Computed properties of Cd5Mg3S7Se (R3m)

Cd5Mg3S7Se was modelled from Cd5Hg3S7Se (R3m; itself made from CdS by substitution) by replacing Hg by Mg.

Method
We optimised the atoms and lattice with plane-wave PBE in VASP, keeping the symmetry. We then ran LAK (VASP) on the result. For comparison we relaxed it with the machine-learned potential PET-MAD-S 1.6.

Computing times, on virtual CPUs of a shared server
Method | k-points | One run
PBE (VASP) | 7×7×7 | 3.5 min on 4 CPUs
LAK (VASP) | 7×7×7 | 25 min on 12 CPUs
PET-MAD-S 1.6 | n/a | under 1 s on 1 CPU
One run is the wall time to compute the 16-atom cell from scratch, at fixed geometry with those k-points, plus any analysis of its bands, orbitals and charges, which differs between methods.

The formation energy's elemental references include the S8 molecule.

Structure
The crystal is trigonal (R3m). Its primitive cell in extended XYZ format, in Å:
16
Lattice="0 -3.6018 -2.0795 0 3.6018 -2.0795 27.1253 1.2006 2.0795" pbc="T T T"
S 2.519 0 0
S 9.442 1.201 -2.08
S 12.906 0 0
S 16.094 2.401 0
S 19.29 1.201 -2.08
S 22.743 0 0
S 26.193 2.401 0
Se 6.086 -1.201 -2.08
Cd 27.078 1.201 -2.08
Cd 3.408 -1.201 -2.08
Cd 10.339 0 0
Cd 20.178 0 0
Cd 23.627 2.401 0
Mg 6.981 1.201 -2.08
Mg 13.631 2.401 0
Mg 16.832 1.201 -2.08

Properties
Property | PBE | PET-MAD-S 1.6 | LAK
Band gap (eV) | 1.37 | n/a | 2.15
Formation energy (eV/atom) | −0.907 | −1.122 | n/a
Volume per atom (Å³) | 25.40 | 24.78 | n/a
Bulk modulus (GPa) | n/a | 58 | n/a
Harmonic-mean electron mass (m_e) | 0.177 | n/a | 0.243
Harmonic-mean hole mass (m_e) | 0.50 | n/a | 0.63

In PBE the gap is direct; the valence edge is mainly S p; the conduction edge is mainly Cd s and S s. Local-orbital PBE+D3 in the program CP2K has no result, as it failed a test of convergence.

Stability
At 0 K, PET-MAD-S 1.6 finds no imaginary vibration in a supercell of 64 atoms.